Computed properties of TaNb2AsO10 (P-4)

TaNb2AsO10 was built from TaNb2VO10 (P-4; itself made from NbVO5 by substitution) by replacing V by As.

How was it computed?
The geometry is from PBEsol (VASP, 520 eV cutoff) under symmetry constraints. Values from the machine-learned potential PET-OMat-S+D3(BJ) follow a separate relaxation.

Computing times, on virtual CPUs of a shared server
Method | k-points | One run
PBEsol (VASP) | 4×4×6 | 3.8 min on 1 CPU
PET-OMat-S+D3(BJ) | n/a | under 1 s on 1 CPU
One run is the wall time to compute the 14-atom cell from scratch, at fixed geometry with those k-points, plus any analysis of its bands, orbitals and charges, which differs between methods.

Where are the atoms?
{"space_group": "P-4 (No. 81)", "abc_angstrom": [6.768, 6.768, 4.031], "angles": [90, 90, 90], "sites": [["O", "4h", 0.5456, 0.2928, 0.267], ["O", "2g", 0, 0.5, 0.2472], ["O", "4h", 0.2171, 0.0522, 0.2407], ["As", "1d", 0.5, 0.5, 0.5], ["Nb", "2g", 0.5, 0, 0.1962], ["Ta", "1b", 0, 0, 0.5]]}

Ta has 4 O at 1.84 Å; Nb has 6 O at 1.79 to 2.24 Å; As has 4 O at 1.72 Å.

What is known of its stability?
At 0 K, PET-OMat-S+D3(BJ) finds no imaginary vibration in a supercell of 28 atoms.

What does the calculation predict?
Property | PBEsol | PET-OMat-S+D3(BJ)
Band gap (eV) | 2.84 | n/a
Formation energy (eV/atom) | −2.353 | n/a
Volume per atom (Å³) | 13.19 | 13.49
Bulk modulus (GPa) | n/a | 49
Harmonic-mean electron mass (m_e) | 0.603 | n/a

In PBEsol the gap is indirect; the valence edge is mainly O p.